Crystal record: YMnMoC2 (I-4m2)

This crystal was built from YMnFeC2 (I-4m2) by replacing Fe by Mo.

How was it computed?
PBEsol: plane-wave DFT (our DFT code), gave the structure
MACE-MPA-0: machine-learned potential, relaxed for itself
r2SCAN: meta-GGA DFT (VASP), relaxed for itself

Computing times, on virtual CPUs of a shared AMD EPYC server
Method | k-points | One run
PBEsol (our DFT code) | 11×11×11 | 71 s on 1 CPU
r2SCAN (VASP) | 11×11×11 | not given
mBEEF (VASP) | 11×11×11 | not given
MACE-MPA-0 | n/a | under 1 s on 1 CPU
PBEsol+DMFT (w2dynamics) | 16×16×16 | not given
One run is the wall time to compute the 5-atom cell from scratch, at fixed geometry with those k-points, plus any analysis of its bands, orbitals and charges, which differs between methods. DMFT's k-points and times are for primitive cells, which can have fewer atoms, and one run covers its bands and all the iterations of its loop.

The formation energy's elemental references include diamond-cubic C and antiferromagnetic fcc Mn. The density of states is a broadened average over interpolated bands, and can be 20% or more from the value at the Fermi level itself. The spins were started parallel, and another order may lie lower.

What does the calculation predict?
Formation energy (eV/atom): PBEsol gives −0.060, MACE-MPA-0 gives −0.035
Spin moment per atom (μB): PBEsol gives 0.09, r2SCAN gives 0.35
Volume per atom (Å³): PBEsol gives 12.43, MACE-MPA-0 gives 12.58
Density of states at E_F (states/eV per atom): PBEsol gives 0.60, r2SCAN gives 0.44
Highest phonon at Γ (cm⁻¹): PBEsol gives 520, MACE-MPA-0 gives 442

It has no band gap in PBEsol, and the states at the Fermi level are mainly Mn d and Mo d. r2SCAN in our DFT code has no result, as its electronic state failed the program's own checks. The hybrid HSE06 in our DFT code has no result, as its electronic state failed the program's own checks. Dynamical mean-field theory (PBEsol+DMFT in w2dynamics; U = 6 eV and J = 0.76 eV on Mn d; U = 3.2 eV and J = 0.53 eV on Mo d) describes the paramagnet at 600 K. Such results depend on U and J. The paramagnet is a Fermi liquid. It has a mass enhancement of 1.4 and no large unscreened d moment.

What is known of its stability?
At 0 K, PBEsol finds it unstable against strain.

Where are the atoms?
data_YMnMoC2
_symmetry_space_group_name_H-M 'I-4m2'
_symmetry_Int_Tables_number 119
_cell_length_a 3.433
_cell_length_b 3.433
_cell_length_c 10.547
_cell_angle_alpha 90
_cell_angle_beta 90
_cell_angle_gamma 90
loop_
_atom_site_label
_atom_site_fract_x
_atom_site_fract_y
_atom_site_fract_z
C1 0 0 0.3652
Mn1 0 0.5 0.25
Mo1 0.5 0 0.25
Y1 0 0 0